Relaxed structures: CsIrS2

In CsIrS2, every Cs atom was replaced by Li or Rb. Each began in the structure of CsIrS2, and the atoms and the lattice relaxed within its symmetry.

CsIrS2 (R-3m), relaxed in r2SCAN (VASP):
{"group": "R-3m", "cell": {"a": 3.769, "c": 21.957}, "sites": [["Cs", "3a", 0, 0, 0], ["Ir", "3b", 0, 0, 0.5], ["S", "6c", 0, 0, 0.2161]]}

CsIrS2 (R-3m), relaxed in PBEsol (Quantum ESPRESSO):
{"group": "R-3m", "cell": {"a": 3.749, "c": 21.223}, "sites": [["Cs", "3a", 0, 0, 0], ["Ir", "3b", 0, 0, 0.5], ["S", "6c", 0, 0, 0.2161]]}

CsIrS2 (R-3m), relaxed in SOGGA (VASP):
{"group": "R-3m", "cell": {"a": 3.743, "c": 21.129}, "sites": [["Cs", "3a", 0, 0, 0], ["Ir", "3b", 0, 0, 0.5], ["S", "6c", 0, 0, 0.2159]]}

CsIrS2 (R-3m), relaxed in WC (GPAW):
{"group": "R-3m", "cell": {"a": 3.756, "c": 21.31}, "sites": [["Cs", "3a", 0, 0, 0], ["Ir", "3b", 0, 0, 0.5], ["S", "6c", 0, 0, 0.2161]]}

CsIrS2 (R-3m), relaxed in vdW-DF-cx (SIESTA):
{"group": "R-3m", "cell": {"a": 3.764, "c": 21.307}, "sites": [["Cs", "3a", 0, 0, 0], ["Ir", "3b", 0, 0, 0.5], ["S", "6c", 0, 0, 0.2171]]}

LiIrS2 (R-3m), relaxed in r2SCAN (VASP):
{"group": "R-3m", "cell": {"a": 3.606, "c": 17.106}, "sites": [["Ir", "3b", 0, 0, 0.5], ["Li", "3a", 0, 0, 0], ["S", "6c", 0, 0, 0.2365]]}

LiIrS2 (R-3m), relaxed in PBEsol (Quantum ESPRESSO):
{"group": "R-3m", "cell": {"a": 3.6, "c": 16.796}, "sites": [["Ir", "3b", 0, 0, 0.5], ["Li", "3a", 0, 0, 0], ["S", "6c", 0, 0, 0.2356]]}

LiIrS2 (R-3m), relaxed in SOGGA (VASP):
{"group": "R-3m", "cell": {"a": 3.594, "c": 16.62}, "sites": [["Ir", "3b", 0, 0, 0.5], ["Li", "3a", 0, 0, 0], ["S", "6c", 0, 0, 0.2359]]}

LiIrS2 (R-3m), relaxed in WC (GPAW):
{"group": "R-3m", "cell": {"a": 3.605, "c": 16.885}, "sites": [["Ir", "3b", 0, 0, 0.5], ["Li", "3a", 0, 0, 0], ["S", "6c", 0, 0, 0.2355]]}

LiIrS2 (R-3m), relaxed in vdW-DF-cx (SIESTA):
{"group": "R-3m", "cell": {"a": 3.612, "c": 16.945}, "sites": [["Ir", "3b", 0, 0, 0.5], ["Li", "3a", 0, 0, 0], ["S", "6c", 0, 0, 0.2368]]}

RbIrS2 (R-3m), relaxed in SOGGA (VASP):
{"group": "R-3m", "cell": {"a": 3.714, "c": 20.368}, "sites": [["Ir", "3b", 0, 0, 0.5], ["Rb", "3a", 0, 0, 0], ["S", "6c", 0, 0, 0.2188]]}

RbIrS2 (R-3m), relaxed in vdW-DF-cx (SIESTA):
{"group": "R-3m", "cell": {"a": 3.736, "c": 20.548}, "sites": [["Ir", "3b", 0, 0, 0.5], ["Rb", "3a", 0, 0, 0], ["S", "6c", 0, 0, 0.22]]}

RbIrS2 (R-3m), held on the lattice of CsIrS2, relaxed in r2SCAN (VASP):
{"group": "R-3m", "cell": {"a": 3.769, "c": 21.956}, "sites": [["Ir", "3b", 0, 0, 0.5], ["Rb", "3a", 0, 0, 0], ["S", "6c", 0, 0, 0.2175]]}

RbIrS2 (R-3m), held on the lattice of CsIrS2, relaxed in PBEsol (Quantum ESPRESSO):
{"group": "R-3m", "cell": {"a": 3.749, "c": 21.224}, "sites": [["Ir", "3b", 0, 0, 0.5], ["Rb", "3a", 0, 0, 0], ["S", "6c", 0, 0, 0.2173]]}

RbIrS2 (R-3m), held on the lattice of CsIrS2, relaxed in SOGGA (VASP):
{"group": "R-3m", "cell": {"a": 3.743, "c": 21.128}, "sites": [["Ir", "3b", 0, 0, 0.5], ["Rb", "3a", 0, 0, 0], ["S", "6c", 0, 0, 0.2171]]}

RbIrS2 (R-3m), held on the lattice of CsIrS2, relaxed in WC (GPAW):
{"group": "R-3m", "cell": {"a": 3.756, "c": 21.31}, "sites": [["Ir", "3b", 0, 0, 0.5], ["Rb", "3a", 0, 0, 0], ["S", "6c", 0, 0, 0.2174]]}

RbIrS2 (R-3m), held on the lattice of CsIrS2, relaxed in vdW-DF-cx (SIESTA):
{"group": "R-3m", "cell": {"a": 3.764, "c": 21.308}, "sites": [["Ir", "3b", 0, 0, 0.5], ["Rb", "3a", 0, 0, 0], ["S", "6c", 0, 0, 0.2185]]}
